Relaxed structures: ScCu2GaO4

A uniaxial stress strained ScCu2GaO4 along [0001]. Positive strain is tensile. The atoms and the rest of the lattice relaxed, so that the only stress is the imposed one.

ScCu2GaO4 (P-3m1), -1.6% uniaxial strain along [0001], relaxed in PBEsol (VASP):
{"group": "P-3m1", "cell": {"a": 3.111, "c": 11.208}, "sites": [["Cu", "2d", "1/3", "2/3", 0.2467], ["Ga", "1a", 0, 0, 0], ["O", "2d", "1/3", "2/3", 0.0842], ["O", "2d", "1/3", "2/3", 0.4074], ["Sc", "1b", 0, 0, 0.5]]}

ScCu2GaO4 (P-3m1), -0.8% uniaxial strain along [0001], relaxed in PBEsol (VASP):
{"group": "P-3m1", "cell": {"a": 3.102, "c": 11.299}, "sites": [["Cu", "2d", "1/3", "2/3", 0.2467], ["Ga", "1a", 0, 0, 0], ["O", "2d", "1/3", "2/3", 0.0847], ["O", "2d", "1/3", "2/3", 0.4069], ["Sc", "1b", 0, 0, 0.5]]}

ScCu2GaO4 (P-3m1), +0.8% uniaxial strain along [0001], relaxed in PBEsol (VASP):
{"group": "P-3m1", "cell": {"a": 3.083, "c": 11.482}, "sites": [["Cu", "2d", "1/3", "2/3", 0.2467], ["Ga", "1a", 0, 0, 0], ["O", "2d", "1/3", "2/3", 0.0856], ["O", "2d", "1/3", "2/3", 0.4061], ["Sc", "1b", 0, 0, 0.5]]}

ScCu2GaO4 (P-3m1), +1.6% uniaxial strain along [0001], relaxed in PBEsol (VASP):
{"group": "P-3m1", "cell": {"a": 3.075, "c": 11.573}, "sites": [["Cu", "2d", "1/3", "2/3", 0.2467], ["Ga", "1a", 0, 0, 0], ["O", "2d", "1/3", "2/3", 0.0859], ["O", "2d", "1/3", "2/3", 0.4057], ["Sc", "1b", 0, 0, 0.5]]}

ScCu2GaO4 (P-3m1), +1.6% uniaxial strain along [0001], other dimensions held, relaxed in PBEsol (VASP):
{"group": "P-3m1", "cell": {"a": 3.092, "c": 11.573}, "sites": [["Cu", "2d", "1/3", "2/3", 0.2468], ["Ga", "1a", 0, 0, 0], ["O", "2d", "1/3", "2/3", 0.0858], ["O", "2d", "1/3", "2/3", 0.4061], ["Sc", "1b", 0, 0, 0.5]]}
